Relaxed structures: PtAs

Films of PtAs with (10-10) faces were cut to different thicknesses. Each has the bulk's composition, and bare surfaces. The in-plane lattice was held at the bulk's, and all atoms relaxed.

The (10-10) surface of PtAs (P63/mmc), 6.7 Å film, relaxed in r2SCAN:
8
Lattice="3.8771 0 0 0 5.4664 0 0 0 18.5911" pbc="T T F"
As 0 1.367 6.632
Pt 1.939 0.013 7.741
Pt 1.939 2.72 7.741
As 0 4.1 8.601
As 1.939 1.367 9.99
Pt 0 2.747 10.85
Pt 0 5.453 10.85
As 1.939 4.1 11.959

The (10-10) surface of PtAs (P63/mmc), 6.7 Å film, relaxed in PBEsol:
8
Lattice="3.8733 0 0 0 5.4061 0 0 0 18.5911" pbc="T T F"
As 0 1.352 6.651
Pt 1.937 0.011 7.741
Pt 1.937 2.692 7.741
As 0 4.055 8.612
As 1.937 1.352 9.979
Pt 0 2.714 10.85
Pt 0 5.395 10.85
As 1.937 4.055 11.94

The (10-10) surface of PtAs (P63/mmc), 10.1 Å film, relaxed in r2SCAN:
12
Lattice="3.8771 0 0 0 5.4664 0 0 0 21.9457" pbc="T T F"
As 0 1.367 6.67
Pt 1.939 0.011 7.748
Pt 1.939 2.723 7.748
As 0 4.1 8.665
As 1.939 1.367 9.937
Pt 0 0 10.973
Pt 0 2.733 10.973
As 1.939 4.1 12.009
As 0 1.367 13.281
Pt 1.939 2.744 14.198
Pt 1.939 5.456 14.198
As 0 4.1 15.275

The (10-10) surface of PtAs (P63/mmc), 10.1 Å film, relaxed in PBEsol:
12
Lattice="3.8733 0 0 0 5.4061 0 0 0 21.9457" pbc="T T F"
As 0 1.352 6.693
Pt 1.937 0.007 7.75
Pt 1.937 2.696 7.75
As 0 4.055 8.676
As 1.937 1.352 9.936
Pt 0 0 10.973
Pt 0 2.703 10.973
As 1.937 4.055 12.01
As 0 1.352 13.27
Pt 1.937 2.71 14.195
Pt 1.937 5.399 14.195
As 0 4.055 15.253

The (10-10) surface of PtAs (P63/mmc), 13.4 Å film, relaxed in r2SCAN:
16
Lattice="3.8771 0 0 0 5.4664 0 0 0 25.3003" pbc="T T F"
As 0 1.367 6.661
Pt 1.939 0.012 7.75
Pt 1.939 2.721 7.75
As 0 4.1 8.696
As 1.939 1.367 9.931
Pt 0 2.738 10.99
Pt 0 5.462 10.99
As 1.939 4.1 12.082
As 0 1.367 13.218
Pt 1.939 0.004 14.31
Pt 1.939 2.729 14.31
As 0 4.1 15.369
As 1.939 1.367 16.604
Pt 0 2.746 17.55
Pt 0 5.454 17.55
As 1.939 4.1 18.639

The (10-10) surface of PtAs (P63/mmc), 13.4 Å film, relaxed in PBEsol:
16
Lattice="3.8733 0 0 0 5.4061 0 0 0 25.3003" pbc="T T F"
As 0 1.352 6.68
Pt 1.937 0.009 7.752
Pt 1.937 2.695 7.752
As 0 4.055 8.705
As 1.937 1.352 9.931
Pt 0 2.707 10.986
Pt 0 5.402 10.986
As 1.937 4.055 12.08
As 0 1.352 13.22
Pt 1.937 0.004 14.314
Pt 1.937 2.699 14.314
As 0 4.055 15.37
As 1.937 1.352 16.595
Pt 0 2.712 17.548
Pt 0 5.398 17.548
As 1.937 4.055 18.62
